Relaxed structures: SrCa3Zn2

In SrCa3Zn2, every Zn atom was replaced by Li, Cu or Ga. Each began in the structure of SrCa3Zn2, and the atoms and the lattice relaxed within its symmetry.

SrCa3Zn2 (P4mm), relaxed in OFR2 (VASP):
{"group": "P4mm", "cell": {"a": 3.724, "c": 13.319}, "sites": [["Ca", "1a", 0, 0, 0.2775], ["Ca", "1b", 0.5, 0.5, 0.4994], ["Ca", "1b", 0.5, 0.5, 0.7606], ["Sr", "1a", 0, 0, 0.0043], ["Zn", "1a", 0, 0, 0.63], ["Zn", "1b", 0.5, 0.5, 0.152]]}

SrCa3Li2 (P4mm), relaxed in PBEsol (our DFT code):
{"group": "P4mm", "cell": {"a": 4.002, "c": 13.45}, "sites": [["Ca", "1a", 0, 0, 0.2925], ["Ca", "1b", 0.5, 0.5, 0.486], ["Ca", "1b", 0.5, 0.5, 0.7731], ["Li", "1a", 0, 0, 0.6284], ["Li", "1b", 0.5, 0.5, 0.1547], ["Sr", "1a", 0, 0, 0.989]]}

SrCa3Li2 (P4mm), relaxed in r2SCAN+SOC (our DFT code):
{"group": "P4mm", "cell": {"a": 4.062, "c": 13.825}, "sites": [["Ca", "1a", 0, 0, 0.2923], ["Ca", "1b", 0.5, 0.5, 0.4865], ["Ca", "1b", 0.5, 0.5, 0.7719], ["Li", "1a", 0, 0, 0.628], ["Li", "1b", 0.5, 0.5, 0.1555], ["Sr", "1a", 0, 0, 0.9894]]}

SrCa3Li2 (P4mm), relaxed in OFR2 (VASP):
{"group": "P4mm", "cell": {"a": 4.014, "c": 13.545}, "sites": [["Ca", "1a", 0, 0, 0.2911], ["Ca", "1b", 0.5, 0.5, 0.486], ["Ca", "1b", 0.5, 0.5, 0.7722], ["Li", "1a", 0, 0, 0.6312], ["Li", "1b", 0.5, 0.5, 0.155], ["Sr", "1a", 0, 0, 0.9882]]}

SrCa3Li2 (P4mm), relaxed in HSE06 (our DFT code):
{"group": "P4mm", "cell": {"a": 4.118, "c": 13.619}, "sites": [["Ca", "1a", 0, 0, 0.2917], ["Ca", "1b", 0.5, 0.5, 0.4869], ["Ca", "1b", 0.5, 0.5, 0.7717], ["Li", "1a", 0, 0, 0.6283], ["Li", "1b", 0.5, 0.5, 0.1555], ["Sr", "1a", 0, 0, 0.9896]]}

SrCa3Cu2 (P4mm), relaxed in PBEsol (our DFT code):
{"group": "P4mm", "cell": {"a": 3.615, "c": 13.123}, "sites": [["Ca", "1a", 0, 0, 0.2741], ["Ca", "1b", 0.5, 0.5, 0.5024], ["Ca", "1b", 0.5, 0.5, 0.7593], ["Cu", "1a", 0, 0, 0.6306], ["Cu", "1b", 0.5, 0.5, 0.1507], ["Sr", "1a", 0, 0, 0.0066]]}

SrCa3Cu2 (P4mm), relaxed in r2SCAN+SOC (our DFT code):
{"group": "P4mm", "cell": {"a": 3.667, "c": 13.415}, "sites": [["Ca", "1a", 0, 0, 0.2734], ["Ca", "1b", 0.5, 0.5, 0.5034], ["Ca", "1b", 0.5, 0.5, 0.7576], ["Cu", "1a", 0, 0, 0.6303], ["Cu", "1b", 0.5, 0.5, 0.1513], ["Sr", "1a", 0, 0, 0.0077]]}

SrCa3Cu2 (P4mm), relaxed in OFR2 (VASP):
{"group": "P4mm", "cell": {"a": 3.632, "c": 13.23}, "sites": [["Ca", "1a", 0, 0, 0.2743], ["Ca", "1b", 0.5, 0.5, 0.5023], ["Ca", "1b", 0.5, 0.5, 0.7585], ["Cu", "1a", 0, 0, 0.63], ["Cu", "1b", 0.5, 0.5, 0.1516], ["Sr", "1a", 0, 0, 0.007]]}

SrCa3Cu2 (P4mm), relaxed in HSE06 (our DFT code):
{"group": "P4mm", "cell": {"a": 3.761, "c": 13.426}, "sites": [["Ca", "1a", 0, 0, 0.2763], ["Ca", "1b", 0.5, 0.5, 0.5011], ["Ca", "1b", 0.5, 0.5, 0.7598], ["Cu", "1a", 0, 0, 0.6301], ["Cu", "1b", 0.5, 0.5, 0.1515], ["Sr", "1a", 0, 0, 0.0049]]}

SrCa3Ga2 (P4mm), relaxed in PBEsol (our DFT code):
{"group": "P4mm", "cell": {"a": 3.719, "c": 13.217}, "sites": [["Ca", "1a", 0, 0, 0.2793], ["Ca", "1b", 0.5, 0.5, 0.4981], ["Ca", "1b", 0.5, 0.5, 0.759], ["Ga", "1a", 0, 0, 0.6244], ["Ga", "1b", 0.5, 0.5, 0.1571], ["Sr", "1a", 0, 0, 0.0057]]}

SrCa3Ga2 (P4mm), relaxed in r2SCAN+SOC (our DFT code):
{"group": "P4mm", "cell": {"a": 3.761, "c": 13.489}, "sites": [["Ca", "1a", 0, 0, 0.2782], ["Ca", "1b", 0.5, 0.5, 0.4994], ["Ca", "1b", 0.5, 0.5, 0.7569], ["Ga", "1a", 0, 0, 0.6237], ["Ga", "1b", 0.5, 0.5, 0.158], ["Sr", "1a", 0, 0, 0.0075]]}

SrCa3Ga2 (P4mm), relaxed in OFR2 (VASP):
{"group": "P4mm", "cell": {"a": 3.719, "c": 13.285}, "sites": [["Ca", "1a", 0, 0, 0.2791], ["Ca", "1b", 0.5, 0.5, 0.4984], ["Ca", "1b", 0.5, 0.5, 0.7582], ["Ga", "1a", 0, 0, 0.6238], ["Ga", "1b", 0.5, 0.5, 0.1577], ["Sr", "1a", 0, 0, 0.0064]]}

SrCa3Ga2 (P4mm), relaxed in HSE06 (our DFT code):
{"group": "P4mm", "cell": {"a": 3.81, "c": 13.376}, "sites": [["Ca", "1a", 0, 0, 0.2792], ["Ca", "1b", 0.5, 0.5, 0.4965], ["Ca", "1b", 0.5, 0.5, 0.7581], ["Ga", "1a", 0, 0, 0.6224], ["Ga", "1b", 0.5, 0.5, 0.1591], ["Sr", "1a", 0, 0, 0.0084]]}

SrCa3Li2 (P4mm), held on the lattice of SrCa3Zn2, relaxed in r2SCAN (our DFT code):
{"group": "P4mm", "cell": {"a": 3.769, "c": 13.51}, "sites": [["Ca", "1a", 0, 0, 0.2902], ["Ca", "1b", 0.5, 0.5, 0.4884], ["Ca", "1b", 0.5, 0.5, 0.7725], ["Li", "1a", 0, 0, 0.6299], ["Li", "1b", 0.5, 0.5, 0.1526], ["Sr", "1a", 0, 0, 0.9902]]}

SrCa3Li2 (P4mm), held on the lattice of SrCa3Zn2, relaxed in PBEsol (our DFT code):
{"group": "P4mm", "cell": {"a": 3.719, "c": 13.217}, "sites": [["Ca", "1a", 0, 0, 0.29], ["Ca", "1b", 0.5, 0.5, 0.4881], ["Ca", "1b", 0.5, 0.5, 0.7738], ["Li", "1a", 0, 0, 0.6305], ["Li", "1b", 0.5, 0.5, 0.1514], ["Sr", "1a", 0, 0, 0.9899]]}

SrCa3Li2 (P4mm), held on the lattice of SrCa3Zn2, relaxed in r2SCAN+SOC (our DFT code):
{"group": "P4mm", "cell": {"a": 3.77, "c": 13.503}, "sites": [["Ca", "1a", 0, 0, 0.2901], ["Ca", "1b", 0.5, 0.5, 0.4884], ["Ca", "1b", 0.5, 0.5, 0.7725], ["Li", "1a", 0, 0, 0.6299], ["Li", "1b", 0.5, 0.5, 0.1526], ["Sr", "1a", 0, 0, 0.9902]]}

SrCa3Li2 (P4mm), held on the lattice of SrCa3Zn2, relaxed in OFR2 (VASP):
{"group": "P4mm", "cell": {"a": 3.724, "c": 13.319}, "sites": [["Ca", "1a", 0, 0, 0.2903], ["Ca", "1b", 0.5, 0.5, 0.4887], ["Ca", "1b", 0.5, 0.5, 0.7738], ["Li", "1a", 0, 0, 0.6304], ["Li", "1b", 0.5, 0.5, 0.1504], ["Sr", "1a", 0, 0, 0.9901]]}

SrCa3Li2 (P4mm), held on the lattice of SrCa3Zn2, relaxed in HSE06 (our DFT code):
{"group": "P4mm", "cell": {"a": 3.796, "c": 13.711}, "sites": [["Ca", "1a", 0, 0, 0.2911], ["Ca", "1b", 0.5, 0.5, 0.4892], ["Ca", "1b", 0.5, 0.5, 0.772], ["Li", "1a", 0, 0, 0.6296], ["Li", "1b", 0.5, 0.5, 0.1521], ["Sr", "1a", 0, 0, 0.9898]]}
